Tetragonal Au2SbBi from first principles

Au2SbBi was modelled from In2SbBi (P-4m2; itself made from InSb by substitution) by replacing In by Au.

How was it computed?
Structure relaxed by LDA in the program Quantum ESPRESSO. Relaxed separately: the machine-learned potential SevenNet-l3i5 and PBE (VASP).

Computing times, on virtual CPUs of a shared server
Method | k-points | One run
LDA (Quantum ESPRESSO) | 8×8×6 | 94 s on 4 CPUs
PBE (VASP) | 8×8×6 | not given
SevenNet-l3i5 | n/a | under 1 s on 1 CPU
One run is the wall time to compute the 4-atom cell from scratch, at fixed geometry with those k-points, plus any analysis of its bands, orbitals and charges, which differs between methods.

The cell's proportions changed by 152% as it relaxed. A machine-learned potential finds that this structure, once disturbed, distorts and gains at least 45 meV per atom. The density of states is a broadened average over interpolated bands, and can be 20% or more from the value at the Fermi level itself. The Fermi velocity is from interpolated bands, which at times puts it 10 to 20% too low.

Where are the atoms?
The crystal is tetragonal (P4/mmm). Its primitive cell in fractional coordinates:
a, b, c = 5.436, 5.436, 3.034 Å; α, β, γ = 90°, 90°, 90°
Au 0.5 0 0.5
Au 0 0.5 0.5
Sb 0.5 0.5 0.5
Bi 0 0 0

What is known of its stability?
At 0 K, SevenNet-l3i5 finds a vibration that is very soft or unstable. In LDA it is unstable against its elements.

What does the calculation predict?
Property | Method and value
Formation energy (eV/atom) | LDA gives 0.044, SevenNet-l3i5 gives 0.034, PBE gives 0.021
Volume per atom (Å³) | LDA gives 22.42, SevenNet-l3i5 gives 24.64, PBE gives 24.31
Bulk modulus (GPa) | SevenNet-l3i5 gives 74
Density of states at E_F (states/eV per atom) | LDA gives 0.49, PBE gives 0.53
Highest phonon at Γ (cm⁻¹) | SevenNet-l3i5 gives 148
Mean Fermi velocity (10⁵ m/s) | LDA gives 8.8, PBE gives 8.3

It has no band gap in LDA.